Relaxed structures: RbTlIn2Cl4

In RbTlIn2Cl4, every Rb atom was replaced by Na, K or Cs. Each began in the structure of RbTlIn2Cl4, and the atoms and the lattice relaxed within its symmetry.

NaTlIn2Cl4 (P2/m), relaxed in PBEsol (VASP):
{"group": "P2/m", "cell": {"a": 7.527, "b": 4.294, "c": 7.59, "beta": 108.77}, "sites": [["Cl", "2m", 0.234, 0, 0.7616], ["Cl", "2n", 0.2275, 0.5, 0.2297], ["In", "1f", 0, 0.5, 0.5], ["In", "1g", 0.5, 0, 0.5], ["Na", "1a", 0, 0, 0], ["Tl", "1e", 0.5, 0.5, 0]]}

KTlIn2Cl4 (P2/m), relaxed in PBEsol (VASP):
{"group": "P2/m", "cell": {"a": 7.694, "b": 4.439, "c": 7.713, "beta": 109.35}, "sites": [["Cl", "2m", 0.2457, 0, 0.7505], ["Cl", "2n", 0.2451, 0.5, 0.2472], ["In", "1f", 0, 0.5, 0.5], ["In", "1g", 0.5, 0, 0.5], ["K", "1a", 0, 0, 0], ["Tl", "1e", 0.5, 0.5, 0]]}

CsTlIn2Cl4 (P2/m), unstable to distortion according to a learned potential, relaxed in PBEsol (VASP):
{"group": "P2/m", "cell": {"a": 7.88, "b": 4.575, "c": 7.897, "beta": 109.6}, "sites": [["Cl", "2m", 0.2588, 0, 0.7445], ["Cl", "2n", 0.2669, 0.5, 0.2647], ["Cs", "1a", 0, 0, 0], ["In", "1e", 0.5, 0.5, 0], ["In", "1g", 0.5, 0, 0.5], ["Tl", "1f", 0, 0.5, 0.5]]}

CsTlIn2Cl4 (P2/m), held on the lattice of RbTlIn2Cl4, relaxed in PBEsol (VASP):
{"group": "P2/m", "cell": {"a": 7.78, "b": 4.503, "c": 7.782, "beta": 109.51}, "sites": [["Cl", "2m", 0.2554, 0, 0.7411], ["Cl", "2n", 0.2647, 0.5, 0.2671], ["Cs", "1a", 0, 0, 0], ["In", "1f", 0, 0.5, 0.5], ["In", "1g", 0.5, 0, 0.5], ["Tl", "1e", 0.5, 0.5, 0]]}

CsTlIn2Cl4 (P2/m), held on the lattice of RbTlIn2Cl4, relaxed in r2SCAN (VASP):
{"group": "P2/m", "cell": {"a": 7.893, "b": 4.571, "c": 7.905, "beta": 109.53}, "sites": [["Cl", "2m", 0.2588, 0, 0.7439], ["Cl", "2n", 0.2673, 0.5, 0.2655], ["Cs", "1a", 0, 0, 0], ["In", "1e", 0.5, 0.5, 0], ["In", "1g", 0.5, 0, 0.5], ["Tl", "1f", 0, 0.5, 0.5]]}
